Relaxed structures from a DFT study of N on O's site in Pb2ZrTiO6 (R3m)

They can include metastable forms and reference structures, such as a clean host or a free molecule. Learned potentials proposed many of the starting structures, and made any amorphous part.

A periodic cell (NO35Pb12Ti6Zr6, charge -1), relaxed in r2SCAN:
60
Lattice="5.7339 -6.621 -4.7477 -2.867 8.2762 -4.7477 5.7339 6.621 4.7477" pbc="T T T"
O 4.261 2.315 -7.598
Ti 2.901 1.645 -6.245
O 5.873 -1.663 -5.303
O 4.245 0.741 -5.283
O 2.924 3.271 -5.285
N 1.382 5.718 -5.26
O 7.115 5.722 -5.288
O 4.298 5.86 -5.274
Pb 5.854 3.326 -4.798
Pb 0.125 3.467 -4.821
Pb 2.693 8.134 -4.841
Zr 5.72 -0.009 -3.892
Zr 2.915 4.932 -3.859
Zr 8.658 4.984 -3.884
O 4.287 -0.955 -2.851
O 7.328 -0.805 -2.871
O 5.762 1.732 -2.85
O 7.206 3.988 -2.876
O 4.523 4.149 -2.86
O -1.247 4.17 -2.881
O 8.443 6.723 -2.874
O 1.504 9.025 -2.886
O 7.277 9.167 -2.873
O 1.468 3.967 -2.827
O 2.779 6.678 -2.833
O 4.251 8.962 -2.814
Pb 2.705 1.591 -2.463
Pb 8.47 1.704 -2.456
Pb 0.125 6.674 -2.464
Pb 5.557 -3.306 -2.417
Pb 5.79 6.607 -2.449
Ti 2.898 -1.691 -1.488
Ti 8.566 -1.657 -1.493
Ti -0.022 3.308 -1.493
Ti 5.687 3.295 -1.499
Ti 2.902 8.304 -1.511
O 2.944 0.029 -0.579
O 8.706 -0.003 -0.554
O 7.167 2.452 -0.57
O 10.017 2.549 -0.551
O 5.859 4.967 -0.573
O 1.395 7.507 -0.557
O 7.128 7.511 -0.58
O 2.851 9.925 -0.56
O 4.217 12.475 -0.6
O 1.394 2.406 -0.534
O 4.293 2.56 -0.521
O 4.223 7.362 -0.532
Pb 2.829 4.982 -0.052
Pb 8.51 4.961 -0.058
Pb 11.391 0.046 -0.049
Zr 8.524 1.634 0.859
Zr 2.83 1.66 0.877
Zr 5.699 6.665 0.854
O 7.301 5.855 1.818
O 2.851 3.398 1.901
O 8.536 3.409 1.852
O 4.316 5.62 1.902
O 5.744 8.357 1.928
Pb 5.641 3.436 2.285

A periodic cell (NO35Pb12Ti6Zr6, charge +1), relaxed in r2SCAN:
60
Lattice="5.7339 -6.621 -4.7477 -2.867 8.2762 -4.7477 5.7339 6.621 4.7477" pbc="T T T"
O 4.264 2.333 -7.559
Ti 2.909 1.638 -6.27
O 4.247 0.736 -5.253
O 2.869 3.212 -5.252
O 7.126 5.719 -5.255
O 5.794 -1.722 -5.231
N 1.371 5.74 -5.171
O 4.35 5.778 -5.228
Pb 2.864 -1.496 -4.843
Pb 5.881 3.404 -4.756
Pb 0.084 3.517 -4.78
Zr 2.98 4.746 -3.956
O 1.896 6.497 -4.02
Zr 5.774 0.052 -3.911
Zr 8.641 5.016 -3.856
O 4.285 -0.924 -2.874
O 5.809 1.747 -2.871
O 4.228 8.799 -2.886
O 7.261 -0.912 -2.841
O 1.485 3.973 -2.761
O 7.166 4.049 -2.796
O 4.469 4.126 -2.769
O 8.555 6.692 -2.798
O 1.573 9 -2.833
O 7.209 8.967 -2.843
Pb 5.612 -3.043 -2.501
Pb -0.058 6.648 -2.491
Pb 5.855 6.783 -2.524
Pb 2.84 1.691 -2.385
Pb 8.631 1.742 -2.373
Ti 2.773 -1.601 -1.512
Ti 8.574 -1.64 -1.456
Ti 0.03 3.322 -1.463
Ti 5.768 3.374 -1.465
Ti 2.877 8.421 -1.456
O 1.483 7.338 -0.673
O 4.23 7.286 -0.637
O 7.177 7.386 -0.557
O 4.21 12.477 -0.556
O 2.92 -0.012 -0.546
O 8.677 -0.011 -0.542
O 1.426 2.384 -0.501
O 4.346 2.419 -0.534
O 7.181 2.428 -0.492
O 10.057 2.451 -0.49
O 5.79 4.884 -0.433
O 2.873 9.874 -0.427
Pb 5.715 0.23 -0.238
Pb -0.051 0.152 -0.094
Pb 2.852 4.991 -0.042
Zr 5.696 6.709 0.814
Zr 2.875 1.649 0.932
Zr 8.57 1.689 0.931
O 2.946 3.388 1.908
O 4.301 5.666 1.924
O 7.252 5.737 1.855
O 5.699 8.351 1.937
O 4.461 10.765 1.912
O 8.702 3.335 2.072
Pb 5.607 3.604 2.208

A periodic cell (NO35Pb12Ti6Zr6, charge +3, atomic moments summing to 1.5 μB), relaxed in r2SCAN:
60
Lattice="5.7339 -6.621 -4.7477 -2.867 8.2762 -4.7477 5.7339 6.621 4.7477" pbc="T T T"
O 4.19 2.44 -7.571
Ti 2.909 1.693 -6.293
O 2.681 3.42 -5.352
O 5.691 -1.609 -5.344
Pb 3.178 -1.471 -5.3
O 7.167 5.773 -5.267
O 4.19 5.858 -5.322
O 4.172 0.885 -5.151
O -1.361 5.914 -5.074
Pb 5.854 3.178 -4.89
N -0.127 5.718 -4.808
Zr 5.904 0.008 -3.881
Zr 3.022 4.917 -3.846
Zr 8.492 4.913 -3.83
O 4.371 -0.947 -2.865
O 7.311 -0.932 -2.86
O 1.32 4.096 -2.893
O 2.642 6.692 -2.904
O 7.207 8.933 -2.924
O 1.564 9.159 -2.854
O 5.619 1.688 -2.79
O 7.063 3.948 -2.847
O 4.354 4.03 -2.809
O 4.293 8.955 -2.839
O 3.002 -3.272 -2.554
Pb 6.05 -3.342 -2.638
Pb 3.155 1.731 -2.593
O 8.502 6.573 -2.626
Pb 5.875 6.843 -2.562
Pb 8.795 1.759 -2.488
Pb 0.25 6.665 -2.434
Ti 2.917 -1.456 -1.929
Ti 0.101 3.321 -1.603
Ti 8.617 -1.598 -1.487
Ti 2.956 8.324 -1.525
Ti 5.801 3.33 -1.443
O 3.058 -0.023 -0.627
O 7.059 7.582 -0.551
O 2.877 9.954 -0.556
O 8.65 -0.026 -0.527
O 10.072 2.425 -0.489
O 1.377 2.495 -0.495
O 4.29 2.561 -0.505
O 5.72 4.962 -0.549
O 4.222 7.409 -0.521
O 1.39 7.601 -0.531
O 7.131 2.452 -0.447
Pb 11.286 0.215 -0.205
Pb 5.906 9.736 -0.177
Pb 5.871 0.084 -0.095
Pb 3.022 4.856 -0.086
Zr 2.872 1.535 0.762
Zr 5.73 6.598 0.808
Zr 8.62 1.819 0.919
O 7.282 5.787 1.85
O 2.883 3.32 1.895
O 4.271 5.666 1.917
O 5.625 8.338 1.931
O 4.223 10.662 2.035
Pb 5.416 3.22 2.178

A periodic cell (NO35Pb12Ti6Zr6, atomic moments summing to 0.7 μB), relaxed in r2SCAN:
60
Lattice="5.7339 -6.621 -4.7477 -2.867 8.2762 -4.7477 5.7339 6.621 4.7477" pbc="T T T"
O 4.281 2.287 -7.592
Ti 2.9 1.673 -6.248
O 5.9 -1.676 -5.309
O 4.199 0.701 -5.277
O 2.984 3.276 -5.275
N 1.29 5.61 -5.285
O 7.053 5.664 -5.281
O 4.229 5.899 -5.309
Pb 5.831 3.308 -4.813
Pb 0.095 3.358 -4.756
Zr 5.707 -0.003 -3.894
Zr 2.942 4.95 -3.855
Zr 8.635 4.968 -3.881
O 4.3 -1.004 -2.853
O 7.333 -0.761 -2.883
O 5.686 1.732 -2.866
O 7.21 3.946 -2.851
O -1.223 4.23 -2.89
O 4.511 4.163 -2.854
O 2.682 6.696 -2.881
O 8.407 6.71 -2.873
O 4.273 8.919 -2.86
O 1.555 9.144 -2.883
O 7.292 9.18 -2.858
O 1.512 3.908 -2.825
Pb 2.805 1.706 -2.485
Pb 8.491 1.654 -2.475
Pb 0.1 6.653 -2.516
Pb 5.843 6.686 -2.48
Pb 5.612 -3.224 -2.431
Ti 8.58 -1.652 -1.497
Ti 2.772 -1.612 -1.544
Ti -0.018 3.304 -1.492
Ti 5.715 3.313 -1.502
Ti 2.885 8.289 -1.512
O 1.367 2.337 -0.563
O 7.105 2.352 -0.558
O 4.261 2.551 -0.56
O 9.989 2.586 -0.556
O 5.883 4.948 -0.553
O 1.369 7.542 -0.577
O 7.086 7.556 -0.586
O 2.935 9.922 -0.563
O 4.137 12.562 -0.617
O 2.987 -0.049 -0.53
O 8.707 -0.014 -0.542
O 4.194 7.329 -0.55
Pb 5.72 0.062 -0.066
Pb 2.82 4.989 -0.052
Pb 8.552 4.993 -0.083
Zr 5.692 6.644 0.847
Zr 2.834 1.661 0.875
Zr 8.583 1.668 0.876
O 7.321 5.901 1.822
O 2.784 3.408 1.877
O 8.453 3.42 1.87
O 4.319 5.626 1.926
O 5.639 8.39 1.862
Pb 5.633 3.363 2.275
Pb 5.685 6.64 4.69

A periodic cell (NO35Pb12Ti6Zr6, charge +2, atomic moments summing to 0.8 μB), relaxed in r2SCAN:
60
Lattice="5.7339 -6.621 -4.7477 -2.867 8.2762 -4.7477 5.7339 6.621 4.7477" pbc="T T T"
O 4.199 2.459 -7.543
Ti 2.901 1.698 -6.278
O 5.642 -1.62 -5.325
O 2.65 3.43 -5.348
O 4.198 5.85 -5.317
O 7.198 5.792 -5.284
Pb 3.127 -1.453 -5.197
O -1.325 5.908 -5.157
O 4.15 0.893 -5.127
Pb 0.124 3.2 -4.862
Pb 5.901 3.186 -4.868
N -0.001 5.699 -4.876
Zr 5.869 -0.003 -3.888
Zr 3.023 4.899 -3.848
Zr 8.56 4.96 -3.847
O 7.279 -0.94 -2.859
O 7.108 3.965 -2.852
O 2.62 6.683 -2.93
O 4.294 8.927 -2.854
O 7.219 8.926 -2.935
O 1.582 9.168 -2.862
O 4.315 -0.901 -2.847
O 5.627 1.699 -2.799
O 1.347 4.079 -2.834
O 4.383 4.053 -2.817
O 3.001 -3.264 -2.664
Pb 6.028 -3.337 -2.637
Pb 3.159 1.661 -2.564
O 8.557 6.592 -2.64
Pb 8.778 1.768 -2.496
Pb 0.206 6.574 -2.509
Pb 5.86 6.847 -2.544
Ti 2.875 -1.513 -1.824
Ti 0.089 3.308 -1.573
Ti 8.618 -1.606 -1.501
Ti 5.807 3.336 -1.459
Ti 2.923 8.31 -1.522
O 3.03 0.046 -0.62
O 8.65 -0.029 -0.551
O 4.212 7.383 -0.55
O 7.076 7.541 -0.566
O 2.881 9.949 -0.566
O 7.125 2.436 -0.467
O 10.051 2.422 -0.519
O 4.285 2.586 -0.509
O 5.734 4.958 -0.547
O 1.389 7.593 -0.522
O 1.344 2.499 -0.44
Pb 5.848 0.068 -0.087
Pb 3.037 4.885 -0.092
Zr 2.878 1.563 0.792
Zr 5.755 6.609 0.82
Zr 8.617 1.782 0.897
O 2.886 3.339 1.913
O 4.244 5.672 1.887
O 7.212 5.77 1.894
O 5.637 8.33 1.951
O 4.274 10.656 1.98
Pb 5.463 3.255 2.183
Pb 5.593 6.818 4.543

A periodic cell (NO35Pb12Ti6Zr6, charge +5), relaxed in r2SCAN:
60
Lattice="5.7339 -6.621 -4.7477 -2.867 8.2762 -4.7477 5.7339 6.621 4.7477" pbc="T T T"
O 4.194 2.444 -7.571
Ti 2.934 1.652 -6.311
O 5.687 -1.59 -5.352
Pb 3.178 -1.536 -5.407
O 2.665 3.419 -5.337
O 4.234 5.832 -5.329
O 7.212 5.828 -5.284
O 4.171 0.9 -5.121
O 0.089 7.805 -5.073
Pb 0.194 3.196 -4.976
Pb 5.876 3.148 -4.944
O -1.377 6.197 -4.918
N -0.146 6.513 -4.615
Zr 3.053 4.921 -3.882
Zr 8.509 4.915 -3.864
Zr 5.883 -0.005 -3.846
O 7.323 -0.934 -2.866
O 1.27 4.202 -2.909
O 2.619 6.664 -2.875
O 7.206 8.915 -2.94
O 1.555 9.123 -2.853
O 4.368 -0.939 -2.759
O 5.68 1.713 -2.844
O 4.296 3.953 -2.789
O 7.064 4.008 -2.812
O 4.295 8.93 -2.845
Pb 3.183 1.782 -2.708
Pb 6.042 -3.368 -2.608
O 8.528 6.571 -2.599
Pb 5.896 6.849 -2.597
O 2.983 -3.386 -2.466
Pb 8.777 1.764 -2.548
Pb 0.389 6.457 -2.32
Ti 2.875 -1.619 -2.063
Ti 0.104 3.232 -1.627
Ti 2.963 8.345 -1.569
Ti 8.631 -1.572 -1.492
Ti 5.797 3.308 -1.466
O 4.309 2.305 -0.579
O 1.365 7.539 -0.57
O 7.023 7.603 -0.568
O 2.856 9.949 -0.553
O 8.621 -0.005 -0.526
O 1.401 2.421 -0.55
O 10.067 2.484 -0.496
O 5.612 4.881 -0.486
O 4.176 7.379 -0.517
O 7.117 2.434 -0.446
Pb 5.876 0.141 -0.129
Pb 3.045 4.984 -0.129
Zr 2.89 1.633 0.831
Zr 5.721 6.62 0.763
Zr 8.641 1.75 0.85
O 7.249 5.723 1.825
O 2.916 3.314 1.896
O 4.262 5.697 1.914
O 5.636 8.363 1.911
O 4.222 10.693 2.04
Pb 5.447 3.293 2.162
Pb 5.592 6.807 4.531

A periodic cell (NO35Pb12Ti6Zr6, charge +4, atomic moments summing to 0.8 μB), relaxed in r2SCAN:
60
Lattice="5.7339 -6.621 -4.7477 -2.867 8.2762 -4.7477 5.7339 6.621 4.7477" pbc="T T T"
O 4.185 2.456 -7.554
Ti 2.925 1.665 -6.303
Pb 3.192 -1.54 -5.4
O 5.69 -1.655 -5.277
O 2.655 3.426 -5.337
O 4.222 5.827 -5.327
O 7.187 5.808 -5.272
O 4.156 0.894 -5.105
Pb 0.193 3.204 -4.956
O -1.448 6.157 -5.033
Pb 5.902 3.148 -4.91
N -0.185 6.505 -4.789
Zr 5.907 -0.014 -3.866
Zr 3.043 4.927 -3.854
Zr 8.528 4.928 -3.866
O 7.334 -0.935 -2.86
O 1.289 4.167 -2.894
O 2.67 6.669 -2.858
O 7.212 8.909 -2.942
O 5.67 1.707 -2.836
O 4.304 3.956 -2.788
O 7.074 4.002 -2.811
O 4.301 8.94 -2.834
O 1.561 9.121 -2.846
O 4.403 -0.915 -2.736
Pb 3.199 1.765 -2.703
Pb 6.03 -3.37 -2.607
Pb 8.802 1.761 -2.552
O 8.51 6.574 -2.589
Pb 5.892 6.847 -2.588
O 3.039 -3.382 -2.505
Pb 0.307 6.526 -2.354
Ti 2.896 -1.61 -2.097
Ti 0.116 3.269 -1.593
Ti 2.955 8.323 -1.55
Ti 8.619 -1.585 -1.485
Ti 5.804 3.307 -1.464
O 4.306 2.318 -0.568
O 7.013 7.624 -0.563
O 8.605 -0.02 -0.518
O 1.394 2.406 -0.534
O 10.057 2.459 -0.508
O 5.61 4.886 -0.498
O 4.189 7.378 -0.509
O 1.414 7.571 -0.504
O 2.864 9.959 -0.549
O 2.839 -0.405 -0.397
O 7.111 2.434 -0.435
Pb 5.879 0.132 -0.109
Pb 3.052 4.983 -0.124
Zr 2.891 1.618 0.832
Zr 5.729 6.629 0.776
Zr 8.64 1.742 0.853
O 7.271 5.717 1.756
O 2.921 3.309 1.897
O 4.272 5.688 1.923
O 5.622 8.357 1.918
O 4.232 10.703 2.041
Pb 5.454 3.288 2.178
Pb 5.607 6.81 4.521

A periodic cell (NO35Pb12Ti6Zr6, charge -1), relaxed in r2SCAN:
60
Lattice="5.7339 -6.621 -4.7477 -2.867 8.2762 -4.7477 5.7339 6.621 4.7477" pbc="T T T"
O 4.22 2.42 -7.571
Ti 2.863 1.705 -6.257
O 5.706 -1.662 -5.333
O 4.274 0.781 -5.33
O 4.4 5.677 -5.259
O 7.249 5.781 -5.292
O 1.505 5.853 -5.329
O 2.833 3.254 -5.244
Pb 2.858 -1.562 -4.816
Pb 0.005 3.335 -4.776
Pb 5.703 3.448 -4.812
Zr 5.736 0.046 -3.904
Zr 8.594 4.933 -3.882
Zr 2.861 4.992 -3.882
O 4.245 -0.905 -2.894
O 5.789 1.756 -2.869
O 1.356 4.11 -2.873
O 2.919 6.719 -2.869
O 8.654 6.687 -2.885
O 1.527 9.038 -2.884
O 7.207 8.956 -2.855
N 7.254 -0.933 -2.842
O 4.366 4.04 -2.846
O 7.09 4.074 -2.85
O 4.263 9.014 -2.847
Pb 5.703 -3.034 -2.51
Pb 8.437 1.612 -2.453
Pb -0.09 6.605 -2.464
Pb 5.71 6.744 -2.453
Pb 2.827 1.737 -2.436
Ti 8.526 -1.606 -1.558
Ti 2.829 -1.653 -1.505
Ti -0.035 3.294 -1.502
Ti 5.711 3.337 -1.498
Ti 2.856 8.281 -1.519
O 2.891 0.009 -0.575
O 7.176 2.43 -0.569
O 1.486 2.549 -0.551
O 1.448 7.419 -0.588
O 7.185 7.39 -0.567
O 2.865 9.901 -0.558
O 8.684 -0.013 -0.521
O 4.349 2.425 -0.548
O 10.089 2.459 -0.515
O 5.75 4.926 -0.52
O 4.306 7.442 -0.538
O 4.386 12.391 -0.503
Pb 11.329 -0.084 -0.061
Pb 5.666 0.072 -0.056
Pb 2.781 5.005 -0.031
Zr 2.813 1.626 0.867
Zr 8.589 1.698 0.885
Zr 5.739 6.627 0.863
O 3.02 3.35 1.907
O 8.668 3.412 1.906
O 4.308 5.699 1.933
O 7.275 5.73 1.888
O 5.824 8.368 1.889
O 4.402 10.672 1.888
Pb 5.551 3.375 2.268

A periodic cell (NO35Pb12Ti6Zr6, charge +1), relaxed in r2SCAN:
60
Lattice="5.7339 -6.621 -4.7477 -2.867 8.2762 -4.7477 5.7339 6.621 4.7477" pbc="T T T"
O 4.298 2.332 -7.599
Ti 2.751 1.652 -6.264
O 5.76 -1.664 -5.254
O 4.245 0.805 -5.32
O 1.467 5.826 -5.331
O 7.216 5.798 -5.311
O 2.98 3.291 -5.246
O 4.38 5.748 -5.244
Pb 5.454 3.461 -4.958
Zr 5.762 0.181 -4.15
Zr 8.482 4.895 -3.913
Zr 2.734 5.01 -3.893
O 3.084 -3.071 -2.889
O 5.698 1.806 -2.876
O 2.971 6.763 -2.857
O 1.642 -0.792 -2.845
N 7.225 -0.793 -2.778
O 1.413 4.037 -2.796
O 7.099 4.14 -2.753
O 4.393 4.2 -2.84
O 8.632 6.697 -2.849
O 7.291 9.128 -2.825
O 1.578 9.171 -2.82
Pb -0.374 6.618 -2.678
O 4.295 9.156 -2.728
Pb 2.551 1.754 -2.597
Pb 5.576 -3.403 -2.546
O 5.794 -0.996 -2.466
Pb 8.46 1.5 -2.487
Pb 5.531 6.553 -2.502
Ti 5.618 3.267 -1.598
Ti 2.869 8.285 -1.554
Ti 2.713 -1.723 -1.467
Ti 8.564 -1.667 -1.484
Ti -0.097 3.362 -1.498
O 3.101 -0.03 -0.612
O 1.458 2.493 -0.549
O 4.359 2.531 -0.474
O 7.198 2.544 -0.529
O 10.093 2.461 -0.513
O 5.823 4.979 -0.512
O 1.557 7.47 -0.506
O 4.371 7.511 -0.538
O 7.178 7.496 -0.491
O 2.95 9.938 -0.527
O 8.723 -0.005 -0.425
O 4.357 12.476 -0.4
Pb 8.279 4.847 -0.349
Pb 5.598 0.002 -0.166
Pb 11.233 -0.007 -0.101
Pb 2.672 4.888 -0.086
Pb 5.536 9.784 -0.113
Zr 2.803 1.599 0.795
Zr 8.542 1.701 0.875
Zr 5.676 6.558 0.88
O 2.977 3.342 1.919
O 4.105 5.834 1.902
O 5.8 8.358 1.889
O 4.401 10.774 1.919
Pb 5.448 3.133 2.148

A periodic cell (NO35Pb12Ti6Zr6, charge +3), relaxed in r2SCAN:
60
Lattice="5.7339 -6.621 -4.7477 -2.867 8.2762 -4.7477 5.7339 6.621 4.7477" pbc="T T T"
O 4.158 2.588 -7.642
Ti 2.835 1.611 -6.284
O 2.792 3.378 -5.355
O 4.283 5.867 -5.321
O 5.872 -1.658 -5.206
O 4.236 0.959 -5.232
O 7.125 5.743 -5.225
O 1.25 5.858 -5.078
Pb 5.957 3.375 -4.864
Pb 3.096 8.133 -4.839
Zr 5.73 0.153 -4.225
Zr 2.967 4.911 -3.95
Zr 8.697 4.954 -3.835
O 1.602 -0.757 -2.895
O 0.142 1.775 -2.882
O 2.877 6.77 -2.875
O 7.22 9.052 -2.861
O 4.203 9.19 -2.853
O 4.305 -0.831 -2.76
O 5.903 1.687 -2.792
O 4.464 4.124 -2.836
O 7.166 4.094 -2.837
O -1.233 4.166 -2.816
O 1.462 4.218 -2.754
Pb 0.296 6.414 -2.823
O 8.607 6.755 -2.847
O 1.496 9.188 -2.708
Pb 5.969 -3.544 -2.555
Pb 2.598 1.534 -2.568
Pb 8.593 1.705 -2.468
Pb 5.809 6.545 -2.456
N 5.516 -1.098 -2.401
Ti 5.731 3.21 -1.572
Ti 8.751 -1.73 -1.466
Ti 0.008 3.342 -1.485
Ti 2.961 8.276 -1.506
Ti 2.77 -1.749 -1.447
O 8.388 0.021 -0.635
O 1.495 2.546 -0.569
O 10.096 2.467 -0.559
O 5.856 5.02 -0.556
O 4.399 7.526 -0.567
O 2.805 0.027 -0.536
O 4.346 2.626 -0.451
O 7.23 2.62 -0.514
O 1.587 7.488 -0.454
O 7.173 7.509 -0.535
O 2.914 9.962 -0.528
O 4.202 12.504 -0.538
Pb 2.868 4.693 -0.364
Pb 8.311 4.889 -0.203
Pb 0.098 0.015 -0.056
Pb 5.842 9.796 -0.148
Zr 2.953 1.604 0.825
Zr 8.667 1.684 0.846
Zr 5.64 6.565 0.895
O 2.655 3.536 1.858
O 8.603 3.455 1.928
O 4.057 5.842 1.925
Pb 5.822 3.05 2.184

A periodic cell (NO35Pb12Ti6Zr6, charge +3, atomic moments summing to 1.5 μB), relaxed in r2SCAN:
60
Lattice="5.7339 -6.621 -4.7477 -2.867 8.2762 -4.7477 5.7339 6.621 4.7477" pbc="T T T"
O 4.169 2.538 -7.64
Ti 2.813 1.618 -6.295
O 4.245 0.918 -5.267
O 2.79 3.334 -5.312
O 4.264 5.873 -5.344
O 5.892 -1.662 -5.17
O 7.107 5.739 -5.225
O 1.27 5.863 -5.11
Pb 0.142 3.176 -4.873
Pb 5.981 3.417 -4.88
Zr 5.744 0.207 -4.29
Zr 2.98 4.917 -3.965
Zr 8.704 4.945 -3.822
O 1.599 -0.762 -2.879
O 0.14 1.773 -2.873
Pb 0.332 6.442 -2.857
O 8.572 6.744 -2.855
O 2.87 6.763 -2.859
O 5.903 1.701 -2.823
O 4.462 4.14 -2.831
O 7.153 4.113 -2.831
O -1.248 4.154 -2.789
O 1.444 4.229 -2.771
O 7.212 9.046 -2.838
O 4.207 9.194 -2.833
O 4.316 -0.822 -2.712
O 1.504 9.189 -2.723
Pb 5.929 -3.581 -2.605
Pb 2.612 1.535 -2.555
Pb 8.619 1.694 -2.459
Pb 5.829 6.514 -2.463
N 5.543 -1.04 -2.417
Ti 5.73 3.204 -1.581
Ti 8.733 -1.729 -1.468
Ti 0.014 3.358 -1.476
Ti 2.996 8.282 -1.517
Ti 2.756 -1.751 -1.449
O 8.391 0.023 -0.624
O 1.503 2.546 -0.576
O 4.401 7.532 -0.555
O 2.775 0.014 -0.519
O 10.1 2.47 -0.544
O 4.344 2.604 -0.471
O 7.225 2.604 -0.517
O 5.852 5.009 -0.543
O 1.59 7.494 -0.485
O 7.18 7.487 -0.526
O 2.886 9.966 -0.523
O 4.207 12.497 -0.524
Pb 2.879 4.695 -0.37
Pb 8.312 4.878 -0.186
Pb 5.939 -0.058 -0.056
Pb 0.116 -0.012 -0.064
Zr 2.936 1.608 0.836
Zr 8.67 1.679 0.845
Zr 5.64 6.564 0.898
O 8.561 3.444 1.93
O 2.66 3.529 1.851
O 4.04 5.852 1.92
Pb 5.821 3.062 2.188

A periodic cell (NO35Pb12Ti6Zr6, atomic moments summing to 0.7 μB), relaxed in r2SCAN:
60
Lattice="5.7339 -6.621 -4.7477 -2.867 8.2762 -4.7477 5.7339 6.621 4.7477" pbc="T T T"
O 3.029 0.101 -7.616
O 4.115 2.59 -7.628
Ti 2.861 1.669 -6.265
O 5.607 -1.677 -5.277
O 4.354 0.956 -5.338
O 2.698 3.306 -5.31
O 1.549 5.941 -5.324
O 7.293 5.856 -5.301
O 4.457 5.595 -5.222
Pb 0.017 3.33 -4.798
Pb 5.777 3.396 -4.82
Zr 5.659 0.048 -3.921
Zr 2.893 4.956 -3.863
Zr 8.627 4.982 -3.863
O 3.064 -3.219 -2.864
O 4.084 -0.71 -2.882
O 0.18 1.744 -2.861
O 1.269 4.229 -2.865
O 7.03 4.189 -2.869
O 3.01 6.706 -2.87
O 7.137 8.871 -2.866
O 4.153 9.157 -2.856
N 7.137 -1.084 -2.801
O 5.928 1.709 -2.834
O 4.305 3.906 -2.838
O 1.414 8.906 -2.833
Pb 2.866 1.691 -2.46
Pb 8.607 1.749 -2.465
Pb 0.054 6.651 -2.48
Pb 5.744 6.657 -2.457
Pb 5.728 -3.252 -2.433
Ti 8.617 -1.662 -1.478
Ti 2.876 -1.643 -1.502
Ti 0.008 3.31 -1.487
Ti 5.73 3.311 -1.491
Ti 2.875 8.293 -1.506
O 8.446 -0.025 -0.566
O 1.516 2.604 -0.561
O 7.259 2.589 -0.564
O 1.514 7.307 -0.558
O 4.363 7.528 -0.555
O 2.726 -0.015 -0.545
O 4.405 2.332 -0.534
O 10.137 2.333 -0.538
O 5.647 4.938 -0.546
O 7.255 7.321 -0.544
O 2.757 9.895 -0.532
O 4.426 12.267 -0.533
Pb 0.005 0.032 -0.059
Pb 5.724 0.016 -0.07
Pb 8.564 4.981 -0.067
Pb 2.842 5.044 -0.039
Zr 2.867 1.667 0.876
Zr 8.598 1.663 0.878
Zr 5.736 6.625 0.877
O 3.022 3.4 1.897
O 7.149 5.566 1.906
O 4.183 5.842 1.913
O 4.303 10.545 1.916
Pb 5.725 3.385 2.292

A periodic cell (NO35Pb12Ti6Zr6, charge +2, atomic moments summing to 0.7 μB), relaxed in r2SCAN:
60
Lattice="5.7339 -6.621 -4.7477 -2.867 8.2762 -4.7477 5.7339 6.621 4.7477" pbc="T T T"
O 4.274 2.336 -7.629
Ti 2.731 1.626 -6.271
O 4.225 0.815 -5.324
O 2.943 3.294 -5.268
O 7.187 5.721 -5.309
O 1.449 5.834 -5.324
O 5.692 -1.679 -5.2
O 4.379 5.731 -5.246
Pb 5.456 3.478 -4.966
Zr 5.759 0.195 -4.172
Zr 8.5 4.904 -3.896
Zr 2.736 5.006 -3.896
O 3.05 -3.081 -2.885
O 1.662 -0.777 -2.858
O 2.941 6.77 -2.869
O 7.272 9.117 -2.856
N 7.181 -0.82 -2.766
O 5.633 1.754 -2.839
O 1.386 4.077 -2.766
O 7.105 4.089 -2.766
O 4.389 4.206 -2.838
O 8.612 6.687 -2.829
O 4.257 9.15 -2.763
O 1.553 9.204 -2.822
Pb -0.358 6.654 -2.701
Pb 2.566 1.703 -2.584
Pb 5.591 -3.475 -2.499
O 5.871 -1.01 -2.451
Pb 5.536 6.523 -2.503
Pb 8.624 1.665 -2.447
Ti 5.642 3.233 -1.619
Ti 2.72 -1.72 -1.454
Ti -0.058 3.394 -1.484
Ti 2.88 8.287 -1.522
Ti 8.62 -1.665 -1.423
O 3.069 -0.007 -0.618
O 10.051 2.411 -0.574
O 1.412 2.459 -0.562
O 1.494 7.494 -0.564
O 8.627 -0.019 -0.473
O 7.183 2.541 -0.532
O 4.3 2.618 -0.481
O 5.794 4.994 -0.529
O 4.328 7.479 -0.537
O 7.16 7.493 -0.495
O 2.972 9.931 -0.518
O 4.34 12.484 -0.404
Pb 8.273 4.866 -0.327
Pb 5.635 0.009 -0.065
Pb 11.317 0.077 -0.081
Pb 2.868 4.838 -0.135
Pb 5.562 9.788 -0.089
Zr 2.813 1.628 0.795
Zr 8.53 1.71 0.882
Zr 5.681 6.556 0.891
O 2.883 3.404 1.869
O 4.141 5.79 1.924
O 5.763 8.362 1.867
O 4.378 10.734 1.929
Pb 5.473 3.128 2.157
